Magnetic moments of Cr3Zn9Tl (Fmm2)

The starting structure is that of Fe3Zn10 (Fmm2), with Fe replaced by Cr, and the Zn on one of its sites replaced by Tl.

VASP relaxed the atoms and the lattice in PBE, with PBE PAW potentials (Cr_pv, Zn, Tl_d), a 520 eV cutoff, Gaussian smearing of 0.1 eV and 4×4×4 k-points along the computed cell's own vectors. The spins are collinear and spin–orbit coupling is left out, so no moment has an orbital part. An atom's moment is the part within a sphere round it, so the atoms' moments needn't add up to the cell's. In a test, such moments on V to Ni lay typically 0.2 to 0.4 μB from measured ordered moments. In a test, a search of spin orders like the one below ended with antiparallel spins for three in four known antiferromagnets, and with parallel ones for seven in eight ferromagnets.

Computing times, on virtual CPUs of a shared Intel Xeon server
Method | k-points | Work | Runs | Total CPU time
PBE (VASP) | 4×4×4 | 1 cell of 26 atoms, relaxed | 8 | 18 h
A total includes any relaxation, mostly from another method's geometry, and further runs for band edges, spin states, other properties or references, whose cells and meshes can differ.

The PBE formation energy is against the pure elements, each relaxed by the same method, and has no fitted corrections. In a test on known compounds, such values lay typically 0.05 eV per atom from measured enthalpies, and over 0.18 in one case of ten.

The crystal is orthorhombic (Fmm2). Its 26-atom cell in JSON:
{"lattice_angstrom": [[0.0, 6.5555, 4.6648], [6.6381, 0.0, 4.6648], [6.6381, 6.5555, 0.0]], "species": ["Cr", "Cr", "Cr", "Cr", "Cr", "Cr", "Zn", "Zn", "Zn", "Zn", "Zn", "Zn", "Zn", "Zn", "Zn", "Zn", "Zn", "Zn", "Zn", "Zn", "Zn", "Zn", "Zn", "Zn", "Tl", "Tl"], "fractional": [[0.0101, 0.6744, 0.9899], [0.6744, 0.0101, 0.3256], [0.3222, 0.0156, 0.9844], [0.0156, 0.3222, 0.6778], [0.0001, 0.2067, 0.9999], [0.2067, 0.0001, 0.7933], [0.0096, 0.9772, 0.3654], [0.6346, 0.3521, 0.9904], [0.3558, 0.3558, 0.6442], [0.9772, 0.0096, 0.6479], [0.3521, 0.6346, 0.0228], [0.6604, 0.6604, 0.3396], [0.9697, 0.6136, 0.7538], [0.2462, 0.3371, 0.0303], [0.6136, 0.9697, 0.6629], [0.3371, 0.2462, 0.3864], [0.646, 0.2617, 0.7383], [0.405, 0.0024, 0.232], [0.6394, 0.768, 0.9976], [0.2617, 0.646, 0.354], [0.0024, 0.405, 0.3606], [0.768, 0.6394, 0.595], [0.7985, 0.0047, 0.9953], [0.0047, 0.7985, 0.2015], [0.7318, 0.3571, 0.2682], [0.3571, 0.7318, 0.6429]]}

Spin moments in μB, in the same order of atoms:
PBE: 2.78 2.78 2.39 2.39 −2.59 −2.59 −0.01 −0.01 −0.01 −0.01 −0.01 −0.02 −0.02 −0.02 −0.02 −0.02 −0.04 −0.03 −0.03 −0.04 −0.03 −0.03 0.00 0.00 −0.03 −0.03

Property | Method and value
Net spin moment of the 26-atom cell | PBE gives 4.94 μB
Formation energy | PBE gives 0.127 eV/atom
Volume | PBE gives 15.61 Å³ per atom

In PBE the state given has antiparallel spins that don't cancel, and no gap or one of under 0.1 eV. Its spins started with sizes of 3 μB on Cr. The crystal was first relaxed from a start with parallel spins, and two other patterns of signs were then tried at that geometry. The first state is the one given. The nearest other had antiparallel spins that cancel, and lay 125 meV per atom of Cr above it. An order that wasn't tried may lie lower. The relaxation kept the symmetry of the atoms and their starting spins. Any distortions of under 0.02 Å were then averaged out.

As the formation energy is positive, the crystal is unstable against its elements in this method.